Monoclinic Hf2TaS5Te from first principles

The starting structure is that of HfS2 (P-3m1), with 1/3 of the Hf replaced by Ta and 1/6 of the S replaced by Te in one ordered arrangement.

How was it computed?
r2SCAN+D3(BJ): meta-GGA DFT (VASP), gave the structure
rev-vdW-DF2: plane-wave DFT (Quantum ESPRESSO), relaxed for itself
RPA@r2SCAN: random-phase approximation (VASP), at the r2SCAN+D3(BJ) geometry

Computing times, on virtual CPUs of a shared Intel Xeon server
Method | k-points | One run
r2SCAN+D3(BJ) (VASP) | 9×5×9 | not given
r2SCAN+D3(BJ) (GPAW) | 9×5×9 | 13 min on 8 CPUs
rev-vdW-DF2 (Quantum ESPRESSO) | 9×5×9 | not given
TM (VASP) | 9×5×9 | not given
HSE06+D3(BJ) (VASP) | 10×6×10 | not given
RPA@r2SCAN (VASP) | n/a | not given
One run is the wall time to compute the 9-atom cell from scratch, at fixed geometry with those k-points, plus any analysis of its bands, orbitals and charges, which differs between methods. HSE06+D3(BJ) (VASP) takes its exact exchange from every second k-point along each axis. The RPA's time for a cell covers about twenty starts of its program, on the primitive cell and several k-meshes, which count as one run.

The formation energy's elemental references include the S8 molecule. The RPA's numerical error is about 5 meV per atom in a crystal with a clear gap and 15 in one without, or at times three times that, so it doesn't resolve smaller differences. The density of states is a broadened average over interpolated bands, and can be 20% or more from the value at the Fermi level itself.

Where are the atoms?
Monoclinic, Cm (No. 8), with a = 18.605 Å, b = 3.573 Å, c = 6.177 Å, β = 91.1°
S 2a (0.8945, 0, 0.232), 2a (0.7743, 0, 0.774), 2a (0.2235, 0, 0.252), 2a (0.1107, 0, 0.774), 2a (0.5531, 0, 0.240)
Te 2a (0.4449, 0, 0.701)
Hf 2a (0.3304, 0, 0.010), 2a (0.6657, 0, 0.014)
Ta 2a (0.0031, 0, 0.004)

What does the calculation predict?
Property | r2SCAN+D3(BJ) | rev-vdW-DF2 | RPA@r2SCAN
Formation energy (eV/atom) | −1.495 | −1.368 | −1.436
Volume per atom (Å³) | 22.81 | 22.53 | n/a
Density of states at E_F (states/eV per atom) | 0.31 | 0.35 | n/a

It has no band gap in r2SCAN+D3(BJ), and the states at the Fermi level are mainly Ta d and Hf d. It has none in HSE06+D3(BJ) either.